Relaxed structures: K3ZnF6

In K3ZnF6, one K atom in 9 (8-fold site) was replaced by Sr, Cs or Ba. All runs used one cell of 30 atoms, in which the atoms and the lattice relaxed.

K3ZnF6 (I4/m), relaxed in r2SCAN+D3(BJ)-ATM+SOC:
{"group": "I4/m", "cell": {"a": 5.98, "c": 8.937}, "sites": [["F", "4e", 0, 0, 0.2786], ["F", "8h", 0.1373, 0.7106, 0.5], ["K", "2a", 0, 0, 0], ["K", "4d", 0, 0.5, 0.25], ["Zn", "2b", 0, 0, 0.5]]}

K3ZnF6 (I4/m), relaxed in HSE06:
{"group": "I4/m", "cell": {"a": 5.969, "c": 9.298}, "sites": [["F", "4e", 0, 0, 0.2752], ["F", "8h", 0.1181, 0.706, 0.5], ["K", "2a", 0, 0, 0], ["K", "4d", 0, 0.5, 0.25], ["Zn", "2b", 0, 0, 0.5]]}

K3ZnF6 (I4/m), relaxed in HSEsol:
{"group": "I4/m", "cell": {"a": 5.862, "c": 9.186}, "sites": [["F", "4e", 0, 0, 0.275], ["F", "8h", 0.1153, 0.7028, 0.5], ["K", "2a", 0, 0, 0], ["K", "4d", 0, 0.5, 0.25], ["Zn", "2b", 0, 0, 0.5]]}

Sr substituting for K (8-fold site) in K3ZnF6 (I4/m), 1 in 9, relaxed in r2SCAN:
{"group": "I-4", "cell": {"a": 6.02, "c": 26.683}, "sites": [["F", "4f", 0, 0.5, 0.0062], ["F", "4f", 0, 0.5, 0.1544], ["F", "4f", 0, 0.5, 0.6767], ["F", "8g", 0.1384, 0.2096, 0.7492], ["F", "8g", 0.1388, 0.1936, 0.4265], ["F", "8g", 0.1395, 0.2149, 0.0815], ["K", "2a", 0, 0, 0], ["K", "2c", 0, 0.5, 0.25], ["K", "4e", 0, 0, 0.1677], ["K", "4e", 0, 0, 0.3356], ["K", "4f", 0, 0.5, 0.5862], ["Sr", "2b", 0, 0, 0.5], ["Zn", "2d", 0, 0.5, 0.75], ["Zn", "4f", 0, 0.5, 0.081]]}

Sr substituting for K (8-fold site) in K3ZnF6 (I4/m), 1 in 9, relaxed in PBEsol:
{"group": "I-4", "cell": {"a": 6.039, "c": 26.55}, "sites": [["F", "4f", 0, 0.5, 0.0061], ["F", "4f", 0, 0.5, 0.1545], ["F", "4f", 0, 0.5, 0.6764], ["F", "8g", 0.139, 0.1921, 0.4271], ["F", "8g", 0.1395, 0.2088, 0.7492], ["F", "8g", 0.1396, 0.214, 0.0816], ["K", "2a", 0, 0, 0], ["K", "2c", 0, 0.5, 0.25], ["K", "4e", 0, 0, 0.1679], ["K", "4e", 0, 0, 0.3355], ["K", "4f", 0, 0.5, 0.5859], ["Sr", "2b", 0, 0, 0.5], ["Zn", "2d", 0, 0.5, 0.75], ["Zn", "4f", 0, 0.5, 0.0809]]}

Sr substituting for K (8-fold site) in K3ZnF6 (I4/m), 1 in 9, relaxed in r2SCAN+D3(BJ)-ATM+SOC:
{"group": "I-4", "cell": {"a": 5.987, "c": 26.654}, "sites": [["F", "4f", 0, 0.5, 0.006], ["F", "4f", 0, 0.5, 0.1547], ["F", "4f", 0, 0.5, 0.6766], ["F", "8g", 0.137, 0.2081, 0.7492], ["F", "8g", 0.1384, 0.1932, 0.4263], ["F", "8g", 0.1391, 0.2136, 0.0815], ["K", "2a", 0, 0, 0], ["K", "2c", 0, 0.5, 0.25], ["K", "4e", 0, 0, 0.1675], ["K", "4e", 0, 0, 0.3357], ["K", "4f", 0, 0.5, 0.5863], ["Sr", "2b", 0, 0, 0.5], ["Zn", "2d", 0, 0.5, 0.75], ["Zn", "4f", 0, 0.5, 0.0811]]}

Sr substituting for K (8-fold site) in K3ZnF6 (I4/m), 1 in 9, relaxed in HSE06:
{"group": "I-4", "cell": {"a": 6.077, "c": 27.01}, "sites": [["F", "4f", 0, 0.5, 0.0063], ["F", "4f", 0, 0.5, 0.154], ["F", "4f", 0, 0.5, 0.6754], ["F", "8g", 0.133, 0.2109, 0.7493], ["F", "8g", 0.1361, 0.2149, 0.0815], ["F", "8g", 0.1368, 0.1924, 0.4276], ["K", "2a", 0, 0, 0], ["K", "2c", 0, 0.5, 0.25], ["K", "4e", 0, 0, 0.1664], ["K", "4e", 0, 0, 0.3375], ["K", "4f", 0, 0.5, 0.5856], ["Sr", "2b", 0, 0, 0.5], ["Zn", "2d", 0, 0.5, 0.75], ["Zn", "4f", 0, 0.5, 0.0806]]}

Sr substituting for K (8-fold site) in K3ZnF6 (I4/m), 1 in 9, relaxed in HSEsol:
{"group": "I-4", "cell": {"a": 5.957, "c": 26.767}, "sites": [["F", "4f", 0, 0.5, 0.0061], ["F", "4f", 0, 0.5, 0.1546], ["F", "4f", 0, 0.5, 0.6753], ["F", "8g", 0.1252, 0.2066, 0.7492], ["F", "8g", 0.1359, 0.2124, 0.0815], ["F", "8g", 0.1359, 0.192, 0.427], ["K", "2a", 0, 0, 0], ["K", "2c", 0, 0.5, 0.25], ["K", "4e", 0, 0, 0.1657], ["K", "4e", 0, 0, 0.338], ["K", "4f", 0, 0.5, 0.5857], ["Sr", "2b", 0, 0, 0.5], ["Zn", "2d", 0, 0.5, 0.75], ["Zn", "4f", 0, 0.5, 0.0809]]}

Cs substituting for K (8-fold site) in K3ZnF6 (I4/m), 1 in 9, relaxed in r2SCAN:
{"group": "I-4", "cell": {"a": 6.102, "c": 26.801}, "sites": [["Cs", "2b", 0, 0, 0.5], ["F", "4f", 0, 0.5, 0.0122], ["F", "4f", 0, 0.5, 0.1588], ["F", "4f", 0, 0.5, 0.6771], ["F", "8g", 0.1417, 0.2164, 0.7506], ["F", "8g", 0.1565, 0.2233, 0.0838], ["F", "8g", 0.1617, 0.2304, 0.4105], ["K", "2a", 0, 0, 0], ["K", "2c", 0, 0.5, 0.25], ["K", "4e", 0, 0, 0.1654], ["K", "4e", 0, 0, 0.3315], ["K", "4f", 0, 0.5, 0.5832], ["Zn", "2d", 0, 0.5, 0.75], ["Zn", "4f", 0, 0.5, 0.0859]]}

Cs substituting for K (8-fold site) in K3ZnF6 (I4/m), 1 in 9, relaxed in PBEsol:
{"group": "I-4", "cell": {"a": 6.106, "c": 26.737}, "sites": [["Cs", "2b", 0, 0, 0.5], ["F", "4f", 0, 0.5, 0.0117], ["F", "4f", 0, 0.5, 0.1588], ["F", "4f", 0, 0.5, 0.6769], ["F", "8g", 0.1403, 0.2141, 0.7506], ["F", "8g", 0.1544, 0.2207, 0.0836], ["F", "8g", 0.1593, 0.227, 0.4109], ["K", "2a", 0, 0, 0], ["K", "2c", 0, 0.5, 0.25], ["K", "4e", 0, 0, 0.1654], ["K", "4e", 0, 0, 0.3316], ["K", "4f", 0, 0.5, 0.5834], ["Zn", "2d", 0, 0.5, 0.75], ["Zn", "4f", 0, 0.5, 0.0856]]}

Cs substituting for K (8-fold site) in K3ZnF6 (I4/m), 1 in 9, relaxed in r2SCAN+D3(BJ)-ATM+SOC:
{"group": "I-4", "cell": {"a": 6.072, "c": 26.744}, "sites": [["Cs", "2b", 0, 0, 0.5], ["F", "4f", 0, 0.5, 0.0121], ["F", "4f", 0, 0.5, 0.1589], ["F", "4f", 0, 0.5, 0.6769], ["F", "8g", 0.1415, 0.2154, 0.7507], ["F", "8g", 0.1556, 0.2219, 0.0838], ["F", "8g", 0.1609, 0.2289, 0.4104], ["K", "2a", 0, 0, 0], ["K", "2c", 0, 0.5, 0.25], ["K", "4e", 0, 0, 0.1654], ["K", "4e", 0, 0, 0.3314], ["K", "4f", 0, 0.5, 0.5832], ["Zn", "2d", 0, 0.5, 0.75], ["Zn", "4f", 0, 0.5, 0.0859]]}

Cs substituting for K (8-fold site) in K3ZnF6 (I4/m), 1 in 9, relaxed in HSE06:
{"group": "I-4", "cell": {"a": 6.096, "c": 27.665}, "sites": [["Cs", "2b", 0, 0, 0.5], ["F", "4f", 0, 0.5, 0.0112], ["F", "4f", 0, 0.5, 0.1597], ["F", "4f", 0, 0.5, 0.6755], ["F", "8g", 0.1279, 0.2137, 0.7507], ["F", "8g", 0.1438, 0.2304, 0.4111], ["F", "8g", 0.1462, 0.2157, 0.0838], ["K", "2a", 0, 0, 0], ["K", "2c", 0, 0.5, 0.25], ["K", "4e", 0, 0, 0.1647], ["K", "4e", 0, 0, 0.3311], ["K", "4f", 0, 0.5, 0.5836], ["Zn", "2d", 0, 0.5, 0.75], ["Zn", "4f", 0, 0.5, 0.0861]]}

Cs substituting for K (8-fold site) in K3ZnF6 (I4/m), 1 in 9, relaxed in HSEsol:
{"group": "I-4", "cell": {"a": 5.979, "c": 27.358}, "sites": [["Cs", "2b", 0, 0, 0.5], ["F", "4f", 0, 0.5, 0.011], ["F", "4f", 0, 0.5, 0.1598], ["F", "4f", 0, 0.5, 0.6755], ["F", "8g", 0.1231, 0.2101, 0.7507], ["F", "8g", 0.143, 0.2269, 0.4111], ["F", "8g", 0.1439, 0.214, 0.0838], ["K", "2a", 0, 0, 0], ["K", "2c", 0, 0.5, 0.25], ["K", "4e", 0, 0, 0.1647], ["K", "4e", 0, 0, 0.3315], ["K", "4f", 0, 0.5, 0.5834], ["Zn", "2d", 0, 0.5, 0.75], ["Zn", "4f", 0, 0.5, 0.086]]}

Ba substituting for K (8-fold site) in K3ZnF6 (I4/m), 1 in 9, relaxed in r2SCAN:
{"group": "I-4", "cell": {"a": 6.045, "c": 26.843}, "sites": [["Ba", "2b", 0, 0, 0.5], ["F", "4f", 0, 0.5, 0.0067], ["F", "4f", 0, 0.5, 0.1559], ["F", "4f", 0, 0.5, 0.6771], ["F", "8g", 0.1388, 0.2111, 0.75], ["F", "8g", 0.1453, 0.2026, 0.4212], ["F", "8g", 0.1463, 0.2183, 0.0807], ["K", "2a", 0, 0, 0], ["K", "2c", 0, 0.5, 0.25], ["K", "4e", 0, 0, 0.167], ["K", "4e", 0, 0, 0.3333], ["K", "4f", 0, 0.5, 0.5868], ["Zn", "2d", 0, 0.5, 0.75], ["Zn", "4f", 0, 0.5, 0.0826]]}

Ba substituting for K (8-fold site) in K3ZnF6 (I4/m), 1 in 9, relaxed in PBEsol:
{"group": "I-4", "cell": {"a": 6.06, "c": 26.7}, "sites": [["Ba", "2b", 0, 0, 0.5], ["F", "4f", 0, 0.5, 0.0065], ["F", "4f", 0, 0.5, 0.1558], ["F", "4f", 0, 0.5, 0.6768], ["F", "8g", 0.1396, 0.2099, 0.7499], ["F", "8g", 0.145, 0.2004, 0.422], ["F", "8g", 0.1462, 0.2171, 0.0807], ["K", "2a", 0, 0, 0], ["K", "2c", 0, 0.5, 0.25], ["K", "4e", 0, 0, 0.1672], ["K", "4e", 0, 0, 0.3334], ["K", "4f", 0, 0.5, 0.5865], ["Zn", "2d", 0, 0.5, 0.75], ["Zn", "4f", 0, 0.5, 0.0823]]}

Ba substituting for K (8-fold site) in K3ZnF6 (I4/m), 1 in 9, relaxed in r2SCAN+D3(BJ)-ATM+SOC:
{"group": "I-4", "cell": {"a": 6.012, "c": 26.811}, "sites": [["Ba", "2b", 0, 0, 0.5], ["F", "4f", 0, 0.5, 0.0066], ["F", "4f", 0, 0.5, 0.1562], ["F", "4f", 0, 0.5, 0.677], ["F", "8g", 0.1375, 0.2097, 0.75], ["F", "8g", 0.1445, 0.2019, 0.421], ["F", "8g", 0.1456, 0.2168, 0.0807], ["K", "2a", 0, 0, 0], ["K", "2c", 0, 0.5, 0.25], ["K", "4e", 0, 0, 0.1668], ["K", "4e", 0, 0, 0.3334], ["K", "4f", 0, 0.5, 0.5868], ["Zn", "2d", 0, 0.5, 0.75], ["Zn", "4f", 0, 0.5, 0.0828]]}

Ba substituting for K (8-fold site) in K3ZnF6 (I4/m), 1 in 9, relaxed in HSE06:
{"group": "I-4", "cell": {"a": 6.086, "c": 27.281}, "sites": [["Ba", "2b", 0, 0, 0.5], ["F", "4f", 0, 0.5, 0.0067], ["F", "4f", 0, 0.5, 0.1558], ["F", "4f", 0, 0.5, 0.6758], ["F", "8g", 0.1287, 0.2109, 0.7499], ["F", "8g", 0.141, 0.217, 0.081], ["F", "8g", 0.1416, 0.2003, 0.4223], ["K", "2a", 0, 0, 0], ["K", "2c", 0, 0.5, 0.25], ["K", "4e", 0, 0, 0.1653], ["K", "4e", 0, 0, 0.3356], ["K", "4f", 0, 0.5, 0.5864], ["Zn", "2d", 0, 0.5, 0.75], ["Zn", "4f", 0, 0.5, 0.0824]]}

Ba substituting for K (8-fold site) in K3ZnF6 (I4/m), 1 in 9, relaxed in HSEsol:
{"group": "I-4", "cell": {"a": 5.964, "c": 27.041}, "sites": [["Ba", "2b", 0, 0, 0.5], ["F", "4f", 0, 0.5, 0.0064], ["F", "4f", 0, 0.5, 0.1564], ["F", "4f", 0, 0.5, 0.6757], ["F", "8g", 0.1192, 0.2059, 0.7499], ["F", "8g", 0.1405, 0.1997, 0.4217], ["F", "8g", 0.1409, 0.2146, 0.0809], ["K", "2a", 0, 0, 0], ["K", "2c", 0, 0.5, 0.25], ["K", "4e", 0, 0, 0.1646], ["K", "4e", 0, 0, 0.3361], ["K", "4f", 0, 0.5, 0.5865], ["Zn", "2d", 0, 0.5, 0.75], ["Zn", "4f", 0, 0.5, 0.0827]]}
